Relaxed structures: YLuO3

A uniaxial stress strained YLuO3 along [0001]. Positive strain is tensile. The atoms and the rest of the lattice relaxed, so that the only stress is the imposed one.

YLuO3 (P3m1), +0.8% uniaxial strain along [0001], relaxed in PBEsol (VASP):
{"group": "P3m1", "cell": {"a": 3.576, "c": 5.762}, "sites": [["Lu", "1c", "2/3", "1/3", 0.2558], ["O", "1a", 0, 0, 0.3468], ["O", "1b", "1/3", "2/3", 0.0014], ["O", "1c", "2/3", "1/3", 0.6387], ["Y", "1a", 0, 0, 0.7574]]}

YLuO3 (P3m1), +1.6% uniaxial strain along [0001], relaxed in PBEsol (VASP):
{"group": "P3m1", "cell": {"a": 3.57, "c": 5.807}, "sites": [["Lu", "1c", "2/3", "1/3", 0.2562], ["O", "1a", 0, 0, 0.3473], ["O", "1b", "1/3", "2/3", 0.0012], ["O", "1c", "2/3", "1/3", 0.638], ["Y", "1a", 0, 0, 0.7573]]}

YLuO3 (P3m1), +2.4% uniaxial strain along [0001], relaxed in PBEsol (VASP):
{"group": "P3m1", "cell": {"a": 3.563, "c": 5.853}, "sites": [["Lu", "1c", "2/3", "1/3", 0.2565], ["O", "1a", 0, 0, 0.3477], ["O", "1b", "1/3", "2/3", 0.001], ["O", "1c", "2/3", "1/3", 0.6374], ["Y", "1a", 0, 0, 0.7573]]}

YLuO3 (P3m1), +2.4% uniaxial strain along [0001], other dimensions held, relaxed in PBEsol (VASP):
{"group": "P3m1", "cell": {"a": 3.583, "c": 5.853}, "sites": [["Lu", "1c", "2/3", "1/3", 0.2573], ["O", "1a", 0, 0, 0.3473], ["O", "1b", "1/3", "2/3", 0.0006], ["O", "1c", "2/3", "1/3", 0.6378], ["Y", "1a", 0, 0, 0.7569]]}
